Computed properties of Rb4HgP2 (R-3m)

This crystal was built from K4HgP2 (R-3m) by replacing K by Rb.

Structure relaxed by PBEsol in the program VASP. Also run on that structure: the hybrid PBE0@PBE (GPAW) and r2SCAN (GPAW). Relaxed separately: the machine-learned potential PET-OMAD-S.

Computing times, on virtual CPUs of a shared Intel Xeon server
Method | k-points | One run
PBEsol (VASP) | 5×5×5 | not given
r2SCAN (GPAW) | 5×5×5 | 12 min on 2 CPUs
PBE0@PBE (GPAW) | 3×3×3 | 4.9 min on 2 CPUs
PET-OMAD-S | n/a | under 1 s on 1 CPU
One run is the wall time to compute the 7-atom cell from scratch, at fixed geometry with those k-points, plus any analysis of its bands, orbitals and charges, which differs between methods.

Spin-orbit coupling is left out of the properties listed below, though the crystal holds Hg. The formation energy's elemental references include orthorhombic P.

Property | Method and value
Band gap (eV) | PBEsol gives 0.76, PBE0@PBE gives 2.10, r2SCAN gives 1.11
Formation energy (eV/atom) | PBEsol gives −0.348, PET-OMAD-S gives −0.349
Volume per atom (Å³) | PBEsol gives 38.90, PET-OMAD-S gives 38.79
Bulk modulus (GPa) | PBEsol gives 16, PET-OMAD-S gives 16
Harmonic-mean electron mass (m_e) | PBEsol gives 0.281, r2SCAN gives 0.305
Harmonic-mean hole mass (m_e) | PBEsol gives 1.78, r2SCAN gives 1.94
Shear modulus (GPa) | PBEsol gives 8, PET-OMAD-S gives 7
Debye temperature from elasticity (K) | PBEsol gives 142, PET-OMAD-S gives 133
Highest TO phonon at Γ (cm⁻¹) | PBEsol gives 323, PET-OMAD-S gives 326

In PBEsol the gap is indirect; the valence edge is mainly P p; the conduction edge is mainly P s, Rb s and Hg d.

At 0 K, PBEsol finds no imaginary vibration at the zone centre.

data_Rb4HgP2
_symmetry_space_group_name_H-M 'R-3m'
_symmetry_Int_Tables_number 166
_cell_length_a 5.857
_cell_length_b 5.857
_cell_length_c 27.499
_cell_angle_alpha 90
_cell_angle_beta 90
_cell_angle_gamma 120
loop_
_atom_site_label
_atom_site_fract_x
_atom_site_fract_y
_atom_site_fract_z
P1 0 0 0.087
Rb1 0 0 0.2076
Rb2 0 0 0.3871
Hg1 0 0 0